Magnetic moments of TmCrSi3 (P63/mmc)

The starting structure is that of PrCrGe3 (P63/mmc), with Pr replaced by Tm, and Ge replaced by Si.

Method
VASP relaxed the atoms and the lattice in PBE, with PBE PAW potentials (Si, Cr_pv, Tm_3), a 520 eV cutoff, Gaussian smearing of 0.1 eV and 5×5×5 k-points along the computed cell's own vectors. The spins are collinear and spin–orbit coupling is left out, so no moment has an orbital part. An atom's moment is the part within a sphere round it, so the atoms' moments needn't add up to the cell's. In a test, such moments on V to Ni lay typically 0.2 to 0.4 μB from measured ordered moments. In a test, a search of spin orders like the one below ended with antiparallel spins for three in four known antiferromagnets, and with parallel ones for seven in eight ferromagnets.

Computing times, on virtual CPUs of a shared Intel Xeon server
Method | k-points | Work | Runs | Total CPU time
PBE (VASP) | 5×5×5 | 1 cell of 10 atoms, relaxed | 7 | 2 h
A total includes any relaxation, mostly from another method's geometry, and further runs for band edges, spin states, other properties or references, whose cells and meshes can differ.

The 4f electrons of Tm are frozen in the core, as in Tm³⁺, so no computed moment includes theirs. By Hund's rules the free ion has 7 μB, from spin and orbit together, and a crystal's field can lower that. The PBE formation energy is against the pure elements, each relaxed by the same method, and has no fitted corrections. In a test on known compounds, such values lay typically 0.05 eV per atom from measured enthalpies, and over 0.18 in one case of ten. It doesn't show whether the crystal is stable against other compounds.

Results
Property | Method and value
Net spin moment of the 10-atom cell, without the 4f electrons of Tm | PBE gives 2.56 μB
Formation energy | PBE gives −0.419 eV/atom
Volume | PBE gives 16.19 Å³ per atom

In PBE the state given has parallel spins, and no gap or one of under 0.1 eV. Its spins started with sizes of 3 μB on Cr. The crystal was first relaxed from a start with parallel spins, and two other patterns of signs were then tried at that geometry. The first state is the one given. The nearest other had antiparallel spins that cancel, and lay 4 meV per atom of Cr above it. So small a difference leaves the true order open. The relaxation kept the symmetry of the atoms and their starting spins. Any distortions of under 0.02 Å were then averaged out.

Structure
The crystal is hexagonal (P63/mmc). Its 10-atom cell in fractional coordinates:
a, b, c = 5.823, 5.823, 5.515 Å; α, β, γ = 90°, 90°, 120°
Si 0.8041 0.6083 0.75
Si 0.6083 0.8041 0.25
Si 0.3917 0.1959 0.75
Si 0.1959 0.3917 0.25
Si 0.1959 0.8041 0.25
Si 0.8041 0.1959 0.75
Cr 0 0 0
Cr 0 0 0.5
Tm 0.3333 0.6667 0.75
Tm 0.6667 0.3333 0.25

Spin moments in μB, without the 4f electrons of Tm, in the same order of atoms:
PBE: −0.02 −0.02 −0.02 −0.02 −0.02 −0.02 1.34 1.34 −0.07 −0.07